Relaxed structures: In2PSb

In In2PSb, a fraction x of the P atoms was replaced by As. Every composition used one cell of 16 atoms with 4 of these sites, and the atoms and the lattice relaxed.

In8AsP3Sb4 (P3m1), relaxed in PBE (VASP):
{"group": "P3m1", "cell": {"a": 8.924, "c": 7.361}, "sites": [["As", "1c", "2/3", "1/3", 0.6255], ["In", "1b", "1/3", "2/3", 0.518], ["In", "1c", "2/3", "1/3", 0.9892], ["In", "3d", 0.1668, 0.3336, 0.9754], ["In", "3d", 0.3264, 0.1632, 0.5191], ["P", "3d", 0.1669, 0.3339, 0.6234], ["Sb", "1b", "1/3", "2/3", 0.1266], ["Sb", "3d", 0.3302, 0.1651, 0.129]]}

In4AsPSb2 (Pm), relaxed in PBE (VASP):
{"group": "Pm", "cell": {"a": 7.39, "b": 4.479, "c": 7.773, "beta": 90.03}, "sites": [["As", "1a", 0.3748, 0, 0.3325], ["In", "1a", 0.0122, 0, 0.3328], ["In", "1a", 0.4837, 0, 0.9931], ["In", "1b", 0.0259, 0.5, 0.8332], ["In", "1b", 0.4823, 0.5, 0.5073], ["P", "1b", 0.377, 0.5, 0.8339], ["Sb", "1a", 0.8734, 0, 0.997], ["Sb", "1b", 0.8709, 0.5, 0.5033]]}

In8As3PSb4 (P3m1), relaxed in PBE (VASP):
{"group": "P3m1", "cell": {"a": 9.009, "c": 7.421}, "sites": [["As", "3d", 0.3342, 0.1671, 0.6247], ["In", "1a", 0, 0, 0.5166], ["In", "1b", "1/3", "2/3", 0.9728], ["In", "3d", 0.0072, 0.5036, 0.5149], ["In", "3d", 0.3335, 0.1668, 0.9863], ["P", "1b", "1/3", "2/3", 0.6227], ["Sb", "1a", 0, 0, 0.1295], ["Sb", "3d", 0.0031, 0.5015, 0.1269]]}
